Relaxed structures: K2PbSeTe

In K2PbSeTe, one Pb atom in 6 was replaced by Ge, Sn or Au. All runs used one cell of 30 atoms, in which the atoms and the lattice relaxed.

K2PbSeTe (P-1), relaxed in HSE06:
{"group": "P-1", "cell": {"a": 4.577, "b": 9.46, "c": 9.918, "alpha": 76.96, "beta": 90.0, "gamma": 89.99}, "sites": [["K", "2i", 0.25, 0.1385, 0.5992], ["K", "2i", 0.25, 0.2974, 0.1053], ["Pb", "2i", 0.2501, 0.5096, 0.6324], ["Se", "2i", 0.25, 0.7869, 0.6546], ["Te", "2i", 0.2499, 0.6478, 0.1856]]}

K2PbSeTe (P-1), relaxed in PBEsol (doubtful: it relaxed to a cell whose proportions differ from the given one's by over 8%):
{"group": "P-1", "cell": {"a": 4.512, "b": 9.367, "c": 9.7, "alpha": 77.55, "beta": 90.0, "gamma": 90.0}, "sites": [["K", "2i", 0.25, 0.1395, 0.6024], ["K", "2i", 0.25, 0.2982, 0.1057], ["Pb", "2i", 0.2501, 0.511, 0.6288], ["Se", "2i", 0.25, 0.7905, 0.6534], ["Te", "2i", 0.2499, 0.6496, 0.1852]]}

K2PbSeTe (started in P-1), relaxed in r2SCAN:
{"group": "P2_1/m", "cell": {"a": 9.396, "b": 4.577, "c": 9.852, "beta": 102.66}, "sites": [["K", "2e", 0.139, 0.25, 0.3982], ["K", "2e", 0.2955, 0.25, 0.8943], ["Pb", "2e", 0.4916, 0.75, 0.632], ["Se", "2e", 0.2117, 0.75, 0.6533], ["Te", "2e", 0.3494, 0.75, 0.1832]]}

K2PbSeTe (started in P-1), relaxed in r2SCAN+rVV10:
{"group": "P2_1/m", "cell": {"a": 9.292, "b": 4.537, "c": 9.726, "beta": 102.46}, "sites": [["K", "2e", 0.1381, 0.25, 0.3939], ["K", "2e", 0.2939, 0.25, 0.894], ["Pb", "2e", 0.4933, 0.75, 0.6309], ["Se", "2e", 0.2111, 0.75, 0.6516], ["Te", "2e", 0.3462, 0.75, 0.1813]]}

Ge substituting for Pb in K2PbSeTe (P-1), 1 in 6, relaxed in HSE06:
30
Lattice="9.3877 -4.5418 -0.0137 -2.1638 4.5405 9.6251 -9.3826 -9.0731 0.0116" pbc="T T T"
K -3.018 -7.894 1.016
K -2.998 -3.428 0.978
K 6.365 -3.427 0.984
Te 2.858 -3.412 1.783
Te 2.978 -8.117 1.86
Te -6.411 -7.772 1.895
Se -2.704 -10.204 3.289
Se -2.728 -1.154 3.31
Se -3.035 -5.659 3.407
Ge -5.44 -5.663 3.502
Pb 3.994 -5.708 3.541
Pb 4.021 -1.119 3.542
K 0.516 -10.226 3.815
K 0.352 -5.653 3.88
K 0.453 -1.121 3.877
K -2.619 -7.995 5.811
K -2.63 -3.363 5.848
K -2.577 1.145 5.774
Pb -6.128 -7.813 6.008
Pb -6.148 -3.522 5.995
Pb 3.255 -3.408 6.063
Se 0.571 -7.961 6.263
Se 0.573 -3.402 6.311
Se 0.597 1.165 6.302
Te -5.019 -1.157 7.786
Te 4.363 -1.123 7.779
Te -5.068 -5.654 7.893
K 0.897 -5.698 8.577
K -8.551 -5.647 8.648
K 0.9 -1.125 8.607

Ge substituting for Pb in K2PbSeTe (P-1), 1 in 6, relaxed in PBEsol (doubtful: it relaxed to a cell whose proportions differ from the given one's by over 8%):
30
Lattice="9.2988 -4.4761 0.0391 -2.0888 4.4754 9.4217 -9.2956 -8.9457 -0.0406" pbc="T T T"
K -2.975 -3.381 0.947
K -2.991 -7.78 0.992
K 6.303 -3.378 1.01
Te 2.938 -7.992 1.829
Te -6.36 -7.672 1.813
Te 2.826 -3.363 1.76
Se -2.63 -10.059 3.228
Se -2.652 -1.142 3.245
Ge -5.381 -5.583 3.43
Se -2.975 -5.577 3.353
Pb 3.979 -5.624 3.525
Pb 4.006 -1.104 3.529
K 0.531 -10.084 3.722
K 0.382 -5.577 3.759
K 0.488 -1.098 3.767
K -2.569 -7.878 5.72
K -2.581 -3.316 5.749
K -2.533 1.125 5.676
Pb -6.034 -7.69 5.816
Pb -6.05 -3.487 5.799
Pb 3.251 -3.36 5.927
Se 0.582 -7.85 6.122
Se 0.571 -3.354 6.169
Se 0.606 1.15 6.171
Te -4.922 -1.151 7.606
Te 4.373 -1.097 7.65
Te -4.951 -5.574 7.722
K -8.405 -5.562 8.43
K 0.941 -5.62 8.398
K 0.947 -1.112 8.439

Ge substituting for Pb in K2PbSeTe (P-1), 1 in 6, relaxed in r2SCAN:
30
Lattice="9.3221 -4.5381 0.0065 -2.1273 4.5384 9.571 -9.3215 -9.075 -0.0074" pbc="T T T"
K -2.975 -7.898 1.012
K -2.959 -3.424 0.974
K 6.338 -3.425 1.003
Te 2.938 -8.103 1.825
Te -6.382 -7.784 1.842
Te 2.82 -3.408 1.757
Se -2.666 -10.204 3.287
Se -2.695 -1.156 3.308
Se -3.007 -5.659 3.395
Ge -5.408 -5.663 3.462
Pb 3.955 -5.704 3.536
Pb 3.992 -1.118 3.538
K 0.528 -10.227 3.786
K 0.355 -5.656 3.82
K 0.469 -1.115 3.831
K -2.598 -7.99 5.804
K -2.606 -3.365 5.834
K -2.557 1.142 5.767
Pb -6.078 -3.528 5.945
Pb -6.064 -7.815 5.963
Pb 3.256 -3.407 6.037
Se 0.571 -7.957 6.216
Se 0.57 -3.404 6.259
Se 0.597 1.162 6.266
Te -4.953 -1.161 7.763
Te 4.366 -1.12 7.776
Te -4.996 -5.658 7.866
K 0.89 -5.696 8.526
K -8.493 -5.642 8.585
K 0.891 -1.134 8.565

Ge substituting for Pb in K2PbSeTe (P-1), 1 in 6, relaxed in r2SCAN+rVV10:
30
Lattice="9.2228 -4.4969 0.0116 -2.099 4.498 9.4533 -9.2264 -9.0014 -0.0103" pbc="T T T"
K -2.931 -7.834 1.007
K -2.914 -3.396 0.967
K 6.274 -3.396 1.001
Te 2.756 -3.376 1.72
Te 2.876 -8.027 1.785
Te -6.341 -7.727 1.796
Se -2.64 -10.122 3.269
Se -2.67 -1.147 3.288
Ge -5.375 -5.618 3.42
Se -2.98 -5.612 3.374
Pb 3.888 -5.65 3.509
Pb 3.933 -1.11 3.513
K 0.511 -10.146 3.713
K 0.339 -5.613 3.721
K 0.463 -1.099 3.744
K -2.525 1.129 5.74
K -2.564 -7.92 5.775
K -2.568 -3.338 5.801
Pb -5.979 -7.745 5.872
Pb -5.99 -3.51 5.852
Pb 3.243 -3.38 5.959
Se 0.571 -7.89 6.12
Se 0.567 -3.376 6.161
Se 0.599 1.151 6.179
Te -4.873 -1.158 7.687
Te 4.348 -1.109 7.703
Te -4.906 -5.615 7.787
K 0.874 -5.649 8.415
K -8.406 -5.591 8.477
K 0.877 -1.131 8.463

Sn substituting for Pb in K2PbSeTe (P-1), 1 in 6, relaxed in HSE06:
30
Lattice="9.4286 -4.5655 -0.0317 -2.1908 4.565 9.6601 -9.4265 -9.1266 0.0308" pbc="T T T"
K -3.031 -7.964 1.021
K -3.005 -3.427 0.998
K 6.385 -3.442 0.988
Te 2.953 -8.061 1.791
Te -6.484 -7.909 1.837
Te 2.889 -3.43 1.785
Se -2.759 -10.27 3.324
Se -2.76 -1.149 3.343
Se -2.889 -5.697 3.38
Sn -5.467 -5.696 3.535
Pb 4.003 -5.718 3.548
Pb 4.007 -1.14 3.545
K 0.44 -10.28 3.856
K 0.389 -5.691 3.895
K 0.433 -1.138 3.893
K -2.637 -8.023 5.816
K -2.637 -3.395 5.843
K -2.612 1.147 5.809
Pb -6.178 -7.901 6.083
Pb -6.191 -3.504 6.08
Pb 3.259 -3.424 6.099
Se 0.564 -8.006 6.293
Se 0.576 -3.42 6.328
Se 0.581 1.161 6.313
Te 4.363 -1.143 7.822
Te -5.117 -5.697 7.917
Te -5.065 -1.141 7.852
K 0.882 -5.72 8.602
K 0.885 -1.129 8.622
K -8.606 -5.698 8.672

Sn substituting for Pb in K2PbSeTe (P-1), 1 in 6, relaxed in PBEsol (doubtful: it relaxed to a cell whose proportions differ from the given one's by over 8%):
30
Lattice="9.3359 -4.4994 0.0272 -2.1093 4.4989 9.4586 -9.3352 -8.9975 -0.027" pbc="T T T"
K -3.002 -7.854 0.989
K -2.981 -3.376 0.967
K 6.32 -3.392 1.017
Te 2.914 -7.935 1.768
Te -6.428 -7.808 1.754
Te 2.856 -3.381 1.768
Se -2.681 -10.122 3.26
Se -2.81 -5.616 3.312
Se -2.681 -1.134 3.277
Sn -5.388 -5.616 3.464
Pb 3.988 -5.636 3.541
Pb 3.993 -1.122 3.537
K 0.47 -10.134 3.754
K 0.426 -5.615 3.779
K 0.47 -1.119 3.781
K -2.587 -7.903 5.721
K -2.587 -3.351 5.741
K -2.564 1.13 5.707
Pb -6.082 -7.795 5.895
Pb -6.092 -3.451 5.894
Pb 3.257 -3.375 5.967
Se 0.571 -7.892 6.162
Se 0.578 -3.372 6.19
Se 0.587 1.143 6.181
Te -4.996 -5.619 7.737
Te -4.958 -1.131 7.676
Te 4.377 -1.121 7.702
K -8.455 -5.618 8.449
K 0.927 -5.639 8.434
K 0.93 -1.115 8.457

Sn substituting for Pb in K2PbSeTe (P-1), 1 in 6, relaxed in r2SCAN:
30
Lattice="9.3658 -4.5637 -0.0065 -2.1503 4.5638 9.6037 -9.3649 -9.1256 0.0057" pbc="T T T"
K -2.988 -7.966 1.014
K -2.964 -3.424 0.992
K 6.359 -3.441 1.008
Te 2.919 -8.055 1.763
Te -6.455 -7.913 1.783
Te 2.852 -3.428 1.761
Se -2.723 -10.268 3.317
Se -2.724 -1.149 3.336
Se -2.85 -5.696 3.367
Sn -5.429 -5.696 3.499
Pb 3.969 -5.716 3.545
Pb 3.977 -1.139 3.542
K 0.452 -10.279 3.814
K 0.405 -5.692 3.839
K 0.451 -1.136 3.843
K -2.614 -8.017 5.806
K -2.611 -3.397 5.83
K -2.588 1.146 5.798
Pb -6.11 -7.9 6.031
Pb -6.12 -3.505 6.028
Pb 3.266 -3.423 6.075
Se 0.567 -8.003 6.246
Se 0.579 -3.42 6.278
Se 0.583 1.16 6.269
Te -4.992 -1.144 7.825
Te 4.372 -1.14 7.819
Te -5.043 -5.698 7.887
K -8.545 -5.695 8.6
K 0.881 -5.719 8.551
K 0.881 -1.132 8.575

Sn substituting for Pb in K2PbSeTe (P-1), 1 in 6, relaxed in r2SCAN+rVV10:
30
Lattice="9.2675 -4.5256 0.0043 -2.1169 4.5254 9.4852 -9.2649 -9.0457 -0.0061" pbc="T T T"
K -2.942 -7.897 1.002
K -2.918 -3.392 0.982
K 6.3 -3.412 1.008
Te 2.862 -7.982 1.727
Te -6.411 -7.849 1.736
Te 2.792 -3.399 1.725
Se -2.69 -10.179 3.292
Se -2.814 -5.646 3.339
Se -2.695 -1.138 3.312
Pb 3.911 -5.664 3.521
Sn -5.384 -5.646 3.455
Pb 3.919 -1.133 3.519
K 0.448 -10.19 3.731
K 0.402 -5.645 3.743
K 0.449 -1.121 3.753
K -2.574 -7.945 5.774
K -2.572 -3.37 5.795
K -2.552 1.135 5.767
Pb -6.02 -7.829 5.936
Pb -6.027 -3.474 5.933
Pb 3.259 -3.394 5.997
Se 0.572 -7.933 6.152
Se 0.582 -3.391 6.18
Se 0.585 1.149 6.179
Te -4.904 -1.134 7.745
Te 4.362 -1.127 7.749
Te -4.947 -5.648 7.8
K 0.872 -5.669 8.443
K -8.452 -5.643 8.484
K 0.872 -1.125 8.471

Au substituting for Pb in K2PbSeTe (P-1), 1 in 6, spin-polarized, relaxed in HSE06:
30
Lattice="9.4416 -4.521 0.0028 -2.1622 4.5157 9.665 -9.44 -9.0385 0.0037" pbc="T T T"
K -2.993 -7.89 1.016
K -3.002 -3.408 0.989
K 6.41 -3.388 1.023
Te 2.901 -3.387 1.806
Te 2.842 -8.064 1.941
Te -6.593 -7.755 1.956
Au -5.061 -5.642 2.737
Se -2.75 -10.14 3.349
Se -2.769 -1.166 3.339
Se -2.729 -5.64 3.452
Pb 4.011 -5.678 3.56
Pb 4.026 -1.104 3.563
K 0.559 -10.174 3.906
K 0.433 -5.661 3.929
K 0.418 -1.134 3.945
K -2.612 1.144 5.808
K -2.649 -7.902 5.857
K -2.66 -3.408 5.871
Pb -6.213 -3.433 6.048
Pb -6.211 -7.881 6.072
Pb 3.246 -3.39 6.112
Se 0.562 -7.916 6.374
Se 0.576 -3.397 6.373
Se 0.564 1.124 6.391
Te -5.091 -1.154 7.837
Te -5.114 -5.645 7.877
Te 4.338 -1.122 7.865
K 0.874 -5.666 8.678
K -8.588 -5.624 8.7
K 0.869 -1.154 8.697

Au substituting for Pb in K2PbSeTe (P-1), 1 in 6, spin-polarized, relaxed in PBEsol (doubtful: it relaxed to a cell whose proportions differ from the given one's by over 8%):
30
Lattice="9.3476 -4.4504 0.0708 -2.0697 4.4466 9.4294 -9.3501 -8.906 -0.0633" pbc="T T T"
K -2.992 -7.758 0.998
K -2.99 -3.377 0.958
K 6.355 -3.334 1.037
Te 2.865 -3.333 1.762
Te 2.82 -7.925 1.934
Te -6.519 -7.658 1.892
Au -5.035 -5.555 2.726
Se -2.667 -9.999 3.27
Se -2.683 -1.143 3.254
Se -2.689 -5.554 3.399
Pb 4.001 -5.567 3.534
Pb 4.02 -1.114 3.546
K 0.566 -10.024 3.801
K 0.452 -5.572 3.797
K 0.463 -1.115 3.818
K -2.588 -7.789 5.745
K -2.552 1.12 5.704
Pb -6.099 -7.733 5.811
Pb -6.1 -3.418 5.775
K -2.598 -3.346 5.758
Pb 3.257 -3.345 5.973
Se 0.585 -7.793 6.205
Se 0.588 -3.352 6.22
Se 0.59 1.109 6.233
Te -4.971 -1.165 7.612
Te -4.991 -5.557 7.66
Te 4.368 -1.09 7.706
K -8.428 -5.529 8.433
K 0.949 -5.592 8.492
K 0.941 -1.139 8.498

Au substituting for Pb in K2PbSeTe (P-1), 1 in 6, spin-polarized, relaxed in r2SCAN:
30
Lattice="9.3664 -4.5131 0.0373 -2.1086 4.51 9.6012 -9.3671 -9.0278 -0.0321" pbc="T T T"
K -2.971 -7.868 1.016
K -2.977 -3.419 0.985
K 6.392 -3.382 1.045
Te 2.866 -3.38 1.783
Te 2.802 -8.034 1.904
Te -6.553 -7.764 1.889
Au -5.053 -5.633 2.704
Se -2.691 -10.128 3.334
Se -2.718 -1.165 3.322
Se -2.727 -5.632 3.459
Pb 3.98 -5.667 3.557
Pb 4.006 -1.106 3.564
K 0.581 -10.16 3.871
K 0.443 -5.65 3.875
K 0.451 -1.128 3.888
K -2.61 -7.897 5.845
K -2.576 1.138 5.793
K -2.618 -3.394 5.858
Pb -6.12 -7.853 5.998
Pb -6.12 -3.449 5.968
Pb 3.258 -3.386 6.084
Se 0.578 -7.901 6.319
Se 0.584 -3.392 6.319
Se 0.579 1.123 6.345
Te -5.027 -5.636 7.845
Te -5.003 -1.164 7.787
Te 4.352 -1.112 7.852
K 0.887 -5.659 8.627
K -8.512 -5.611 8.615
K 0.876 -1.155 8.646

Au substituting for Pb in K2PbSeTe (P-1), 1 in 6, spin-polarized, relaxed in r2SCAN+rVV10:
30
Lattice="9.2612 -4.4663 0.0546 -2.065 4.4667 9.4777 -9.2667 -8.9443 -0.0507" pbc="T T T"
K -2.937 -7.785 1.011
K -2.94 -3.397 0.97
K 6.342 -3.351 1.048
Te 2.811 -3.344 1.748
Te -6.513 -7.706 1.83
Te 2.734 -7.939 1.855
Au -5.044 -5.577 2.686
Se -2.649 -10.034 3.303
Se -2.679 -1.161 3.29
Se -2.728 -5.578 3.455
Pb 3.921 -5.607 3.529
Pb 3.957 -1.099 3.54
K 0.568 -10.062 3.794
K 0.429 -5.589 3.781
K 0.457 -1.112 3.798
K -2.56 -7.833 5.819
Pb -6.011 -3.444 5.845
K -2.565 -3.352 5.833
K -2.531 1.12 5.756
Pb -6.015 -7.753 5.881
Pb 3.254 -3.353 6.003
Se 0.592 -7.821 6.214
Se 0.591 -3.357 6.222
Se 0.595 1.118 6.252
Te -4.909 -1.166 7.688
Te -4.927 -5.581 7.765
Te 4.346 -1.093 7.77
K -8.409 -5.55 8.489
K 0.884 -5.606 8.513
K 0.879 -1.143 8.536
